Relaxed structures: W2Mo3N5

In W2Mo3N5, every Mo atom was replaced by Cr or Zr. Each began in the structure of W2Mo3N5, and the atoms and the lattice relaxed within its symmetry.

W2Mo3N5 (P-6m2), relaxed in TM (VASP):
{"group": "P-6m2", "cell": {"a": 2.853, "c": 14.433}, "sites": [["Mo", "1a", 0, 0, 0], ["Mo", "2g", 0, 0, 0.4014], ["N", "1f", "2/3", "1/3", 0.5], ["N", "2i", "2/3", "1/3", 0.1045], ["N", "2i", "2/3", "1/3", 0.297], ["W", "2g", 0, 0, 0.2006]]}

W2Cr3N5 (P-6m2), relaxed in PBEsol (VASP):
{"group": "P-6m2", "cell": {"a": 2.769, "c": 13.356}, "sites": [["Cr", "1a", 0, 0, 0], ["Cr", "2g", 0, 0, 0.4066], ["N", "1f", "2/3", "1/3", 0.5], ["N", "2i", "2/3", "1/3", 0.0979], ["N", "2i", "2/3", "1/3", 0.3072], ["W", "2g", 0, 0, 0.2026]]}

W2Cr3N5 (P-6m2), relaxed in TM (VASP):
{"group": "P-6m2", "cell": {"a": 2.783, "c": 13.435}, "sites": [["Cr", "1a", 0, 0, 0], ["Cr", "2g", 0, 0, 0.4068], ["N", "1f", "2/3", "1/3", 0.5], ["N", "2i", "2/3", "1/3", 0.0979], ["N", "2i", "2/3", "1/3", 0.3069], ["W", "2g", 0, 0, 0.2025]]}

W2Zr3N5 (P-6m2), relaxed in PBEsol (VASP):
{"group": "P-6m2", "cell": {"a": 2.964, "c": 14.673}, "sites": [["N", "1f", "2/3", "1/3", 0.5], ["N", "2i", "2/3", "1/3", 0.1107], ["N", "2i", "2/3", "1/3", 0.2885], ["W", "2g", 0, 0, 0.2], ["Zr", "1a", 0, 0, 0], ["Zr", "2g", 0, 0, 0.4002]]}

W2Zr3N5 (P-6m2), relaxed in TM (VASP):
{"group": "P-6m2", "cell": {"a": 2.976, "c": 14.776}, "sites": [["N", "1f", "2/3", "1/3", 0.5], ["N", "2i", "2/3", "1/3", 0.1106], ["N", "2i", "2/3", "1/3", 0.2886], ["W", "2g", 0, 0, 0.1999], ["Zr", "1a", 0, 0, 0], ["Zr", "2g", 0, 0, 0.4002]]}

W2Zr3N5 (P-6m2), held on the lattice of W2Mo3N5, relaxed in r2SCAN (VASP):
{"group": "P-6m2", "cell": {"a": 2.86, "c": 14.396}, "sites": [["N", "1f", "2/3", "1/3", 0.5], ["N", "2i", "2/3", "1/3", 0.1099], ["N", "2i", "2/3", "1/3", 0.2898], ["W", "2g", 0, 0, 0.2002], ["Zr", "1a", 0, 0, 0], ["Zr", "2g", 0, 0, 0.4001]]}

W2Zr3N5 (P-6m2), held on the lattice of W2Mo3N5, relaxed in PBEsol (VASP):
{"group": "P-6m2", "cell": {"a": 2.845, "c": 14.282}, "sites": [["N", "1f", "2/3", "1/3", 0.5], ["N", "2i", "2/3", "1/3", 0.1093], ["N", "2i", "2/3", "1/3", 0.2905], ["W", "2g", 0, 0, 0.2002], ["Zr", "1a", 0, 0, 0], ["Zr", "2g", 0, 0, 0.4]]}

W2Zr3N5 (P-6m2), held on the lattice of W2Mo3N5, relaxed in TM (VASP):
{"group": "P-6m2", "cell": {"a": 2.853, "c": 14.432}, "sites": [["N", "1f", "2/3", "1/3", 0.5], ["N", "2i", "2/3", "1/3", 0.1095], ["N", "2i", "2/3", "1/3", 0.2902], ["W", "2g", 0, 0, 0.2001], ["Zr", "1a", 0, 0, 0], ["Zr", "2g", 0, 0, 0.4]]}
